Relaxed structures: Fe2CoPt

Superlattices of Fe2CoPt and Mo2CoPt were built with (001) interfaces. Each has n planes of Fe and then n of Mo, and n was varied. Each stands free: its atoms and lattice relaxed, so the two kinds of layer share one in-plane lattice. The two pure crystals are given unstrained, in the same structure.

Fe2CoPt (I4/mmm), spin-polarized, relaxed in BEEF-vdW (VASP):
{"group": "I4/mmm", "cell": {"a": 3.746, "c": 7.357}, "sites": [["Co", "2b", 0, 0, 0.5], ["Fe", "4d", 0, 0.5, 0.25], ["Pt", "2a", 0, 0, 0]]}

FeMoCoPt (P4/nmm), 1 + 1 superlattice, spin-polarized, relaxed in BEEF-vdW (VASP):
{"group": "P4/nmm", "origin": 2, "cell": {"a": 3.806, "c": 7.545}, "sites": [["Co", "2c", 0.25, 0.25, 0.7576], ["Fe", "2a", 0.25, 0.75, 0], ["Mo", "2b", 0.25, 0.75, 0.5], ["Pt", "2c", 0.25, 0.25, 0.2376]]}

FeMoCoPt (P4/nmm), 1 + 1 superlattice, spin-polarized, relaxed in LAK (VASP) (doubtful):
{"group": "P4/nmm", "origin": 2, "cell": {"a": 3.892, "c": 7.459}, "sites": [["Co", "2c", 0.25, 0.25, 0.7711], ["Fe", "2a", 0.25, 0.75, 0], ["Mo", "2b", 0.25, 0.75, 0.5], ["Pt", "2c", 0.25, 0.25, 0.2338]]}

FeMoCoPt (P4/mmm), 2 + 2 superlattice, spin-polarized, relaxed in BEEF-vdW (VASP) (doubtful):
{"group": "P4/mmm", "cell": {"a": 3.799, "c": 15.148}, "sites": [["Co", "1a", 0, 0, 0], ["Co", "1b", 0, 0, 0.5], ["Co", "2h", 0.5, 0.5, 0.2409], ["Fe", "4i", 0, 0.5, 0.1188], ["Mo", "4i", 0, 0.5, 0.3682], ["Pt", "1c", 0.5, 0.5, 0], ["Pt", "1d", 0.5, 0.5, 0.5], ["Pt", "2g", 0, 0, 0.2379]]}

Mo2CoPt (I4/mmm), relaxed in BEEF-vdW (VASP):
{"group": "I4/mmm", "cell": {"a": 3.781, "c": 8.023}, "sites": [["Co", "2b", 0, 0, 0.5], ["Mo", "4d", 0, 0.5, 0.25], ["Pt", "2a", 0, 0, 0]]}

Mo2CoPt (I4/mmm), relaxed in LAK (VASP):
{"group": "I4/mmm", "cell": {"a": 3.789, "c": 8.079}, "sites": [["Co", "2b", 0, 0, 0.5], ["Mo", "4d", 0, 0.5, 0.25], ["Pt", "2a", 0, 0, 0]]}
